Relaxed structures: GeSe

In GeSe, every Ge atom was replaced by Cd, Sn or Pb. Each began in the structure of GeSe, and the atoms and the lattice relaxed within its symmetry.

CdSe (Fm-3m), relaxed in rev-vdW-DF2 (VASP):
{"group": "Fm-3m", "cell": {"a": 5.703}, "sites": [["Cd", "4a", 0, 0, 0], ["Se", "4b", 0, 0, 0.5]]}

SnSe (Pnma), held on the lattice of GeSe, relaxed in rev-vdW-DF2 (VASP):
{"group": "Pnma", "cell": {"a": 11.07, "b": 3.9, "c": 4.367}, "sites": [["Se", "4c", 0.1399, 0.75, 0.5245], ["Sn", "4c", 0.1148, 0.25, 0.0775]]}
